Relaxed structures: TaNiGa

In TaNiGa, every Ta atom was replaced by Ti, Mo or W. Each began in the structure of TaNiGa, and the atoms and the lattice relaxed within its symmetry.

MoNiGa (P-62m), unstable to distortion according to a learned potential, relaxed in PBEsol:
{"group": "P-62m", "cell": {"a": 7.113, "c": 2.702}, "sites": [["Ga", "3g", 0, 0.7099, 0.5], ["Mo", "3f", 0, 0.3726, 0], ["Ni", "1a", 0, 0, 0], ["Ni", "2d", "1/3", "2/3", 0.5]]}

WNiGa (P-62m), relaxed in PBEsol:
{"group": "P-62m", "cell": {"a": 6.159, "c": 3.627}, "sites": [["Ga", "3g", 0, 0.7442, 0.5], ["Ni", "1a", 0, 0, 0], ["Ni", "2d", "1/3", "2/3", 0.5], ["W", "3f", 0, 0.4176, 0]]}

MoNiGa (P-62m), held on the lattice of TaNiGa, relaxed in r2SCAN:
{"group": "P-62m", "cell": {"a": 6.293, "c": 3.687}, "sites": [["Ga", "3g", 0, 0.7411, 0.5], ["Mo", "3f", 0, 0.4128, 0], ["Ni", "1a", 0, 0, 0], ["Ni", "2d", "1/3", "2/3", 0.5]]}

MoNiGa (P-62m), held on the lattice of TaNiGa, relaxed in PBEsol:
{"group": "P-62m", "cell": {"a": 6.279, "c": 3.665}, "sites": [["Ga", "3g", 0, 0.7404, 0.5], ["Mo", "3f", 0, 0.4125, 0], ["Ni", "1a", 0, 0, 0], ["Ni", "2d", "1/3", "2/3", 0.5]]}
